Relaxed structures: Ga3PAsSb

In Ga3PAsSb, every Ga atom was replaced by B, Al or In. Each began in the structure of Ga3PAsSb, and the atoms and the lattice relaxed within its symmetry.

In3PAsSb (P3m1), relaxed in PBE (VASP):
{"group": "P3m1", "cell": {"a": 4.425, "c": 10.871}, "sites": [["As", "1b", "1/3", "2/3", 0.0741], ["In", "1a", 0, 0, 0.9941], ["In", "1b", "1/3", "2/3", 0.3193], ["In", "1c", "2/3", "1/3", 0.6852], ["P", "1a", 0, 0, 0.7556], ["Sb", "1c", "2/3", "1/3", 0.4217]]}

Al3PAsSb (P3m1), held on the lattice of Ga3PAsSb, relaxed in PBE (VASP):
{"group": "P3m1", "cell": {"a": 4.123, "c": 10.113}, "sites": [["Al", "1a", 0, 0, 0.9934], ["Al", "1b", "1/3", "2/3", 0.3177], ["Al", "1c", "2/3", "1/3", 0.6875], ["As", "1b", "1/3", "2/3", 0.0724], ["P", "1a", 0, 0, 0.7568], ["Sb", "1c", "2/3", "1/3", 0.4222]]}
